KLi2PO3S (Cm)

KLi2PO3S was modelled from KNa2PO3S (Cm) by replacing Na by Li.

r2SCAN: meta-GGA DFT (our DFT code), gave the structure
HSE06: hybrid DFT (our DFT code), at the r2SCAN geometry
PBEsol: plane-wave DFT (our DFT code), relaxed for itself

Computing times, on virtual CPUs of a shared Intel Xeon server
Method | k-points | One run
r2SCAN (our DFT code) | 6×6×6 | 2.6 min on 1 CPU
PBEsol (our DFT code) | 6×6×6 | 70 s on 1 CPU
M05-2X (VASP) | 3×3×4 | not given
HSE06 (our DFT code) | 3×3×4 | 1.9 min on 1 CPU
One run is the wall time to compute the 8-atom cell from scratch, at fixed geometry with those k-points, plus any analysis of its bands, orbitals and charges, which differs between methods.

The formation energy's elemental references include orthorhombic P and the S8 molecule.

{"space_group": "Cm (No. 8)", "abc_angstrom": [7.273, 7.268, 5.411], "angles": [90, 127.44, 90], "sites": [["O", "2a", 0.5782, 0, 0.3914], ["O", "4b", 0.2255, 0.3261, 0.138], ["Li", "4b", 0.4816, 0.2078, 0.4998], ["P", "2a", 0.6017, 0, 0.1262], ["S", "2a", 0.2761, 0, 0.695], ["K", "2a", 0.9932, 0, 0.9835]]}

Property | r2SCAN | HSE06 | PBEsol
Band gap (eV) | 5.38 | 6.09 | 4.65
Formation energy (eV/atom) | −2.146 | n/a | −2.013
Volume per atom (Å³) | 14.19 | n/a | 13.99
Mean static permittivity | 8.0 | n/a | 8.5
Bulk modulus (GPa) | n/a | n/a | 35
Harmonic-mean electron mass (m_e) | 0.493 | n/a | 0.484

In r2SCAN the gap is indirect; the valence edge is mainly S p and O p. M05-2X typically makes a semiconductor's gap 2.1 eV too wide. The hybrid M05-2X in the program VASP disagrees on the band gap, giving 8.65 eV. The cohesive energies that follow leave out zero-point motion and spin-orbit coupling. Auxiliary-field quantum Monte Carlo (AFQMC, in our DFT code with VASP) gives a cohesive energy of 4.54 ± 0.07 eV/atom at the r2SCAN geometry, while PBEsol gives 4.71, r2SCAN gives 4.48, Hartree-Fock gives 2.91 and the RPA on Hartree-Fock's orbitals gives 4.19.

At 0 K, r2SCAN finds no imaginary vibration at the zone centre, though the machine-learned potential SevenNet-l3i5 finds it unstable, with imaginary vibration in a supercell of 64 atoms (down to 71i cm⁻¹).